Orthorhombic MgMnV4O8 from first principles

The starting structure is that of MnZnFe4O8 (F-43m), with Fe replaced by V, and Zn replaced by Mg.

Method
VASP relaxed the atoms and the lattice in PBE+U, with PBE PAW potentials (O, Mg, V_pv, Mn_pv), a 520 eV cutoff, Gaussian smearing of 0.05 eV, U = 3.25 eV on V d, U = 3.9 eV on Mn d and 5×5×5 k-points along the computed cell's own vectors. r2SCAN was run once at that geometry, with no U, from the same starting spins. The spins are collinear and spin–orbit coupling is left out, so no moment has an orbital part. An atom's moment is the part within a sphere round it, so the atoms' moments needn't add up to the cell's. In a test, such moments on V to Ni lay typically 0.2 to 0.4 μB from measured ordered moments. In a test, a search of spin orders like the one below ended with antiparallel spins for three in four known antiferromagnets, and with parallel ones for seven in eight ferromagnets.

Computing times, on virtual CPUs of a shared server
Method | k-points | Work | Runs | Total CPU time
PBE+U (VASP) | 5×5×5 | 1 cell of 14 atoms, relaxed | 10 | 90 min
r2SCAN (VASP) | 5×5×5 | 1 cell of 14 atoms, fixed geometry | 1 | 26 min
A total includes any relaxation, mostly from another method's geometry, and further runs for band edges, spin states, other properties or references, whose cells and meshes can differ.

The PBE+U formation energy is against the pure elements, each relaxed by the same method but with no U on V or Mn. It includes the fitted corrections of Wang et al. (2021) that the Materials Project uses: −0.687 eV for each O, −1.700 eV for each V and −1.668 eV for each Mn. In a test on known compounds, such values lay typically 0.05 eV per atom from measured enthalpies, and over 0.18 in one case of ten. It doesn't show whether the crystal is stable against other compounds.

Structure
The crystal is orthorhombic (Imm2). Its 14-atom cell in JSON:
{"lattice_angstrom": [[0.0, 4.3193, 4.3193], [4.3614, 0.0499, 4.2694], [4.3614, 4.2694, 0.0499]], "species": ["O", "O", "O", "O", "O", "O", "O", "O", "Mg", "V", "V", "V", "V", "Mn"], "fractional": [[0.8624, 0.4096, 0.8656], [0.8624, 0.8656, 0.4096], [0.857, 0.8636, 0.8636], [0.4157, 0.8636, 0.8636], [0.384, 0.8449, 0.3872], [0.384, 0.3872, 0.8449], [0.3792, 0.3851, 0.3851], [0.8507, 0.3851, 0.3851], [0.251, 0.249, 0.249], [0.6249, 0.134, 0.6162], [0.6249, 0.6162, 0.134], [0.6245, 0.6264, 0.6264], [0.1228, 0.6264, 0.6264], [0.0065, 0.9935, 0.9935]]}

Spin moments in μB, in the same order of atoms:
PBE+U: 0.02 0.02 −0.02 −0.02 0.00 0.00 −0.04 −0.04 0.00 1.91 1.91 −1.83 −1.83 4.55
r2SCAN: 0.04 0.04 0.01 0.01 0.02 0.02 −0.02 −0.02 0.00 1.81 1.81 −1.76 −1.76 4.42

Results
Net spin moment of the 14-atom cell: PBE+U gives 5.00 μB, r2SCAN gives 4.90 μB
Formation energy: PBE+U gives −2.527 eV/atom
Volume: PBE+U gives 11.36 Å³ per atom

In PBE+U the state given has antiparallel spins that don't cancel, and a gap at the computed k-points. Its spins started with sizes of 3 μB on V and 5 μB on Mn. The crystal was first relaxed from a start with parallel spins, and two other patterns of signs were then tried at that geometry. The lower lay 129 meV per atom of Mn or V below the first state, so it was relaxed in its turn and is the one given. The first had parallel spins, with a net moment of 13.00 μB for this cell. An order that wasn't tried may lie lower. The relaxation kept the symmetry of the atoms and their starting spins. Any distortions of under 0.02 Å were then averaged out. The crystal started in the space group F-43m and ended in Imm2. That change may belong to this one state at 0 K, and need not be seen in a sample.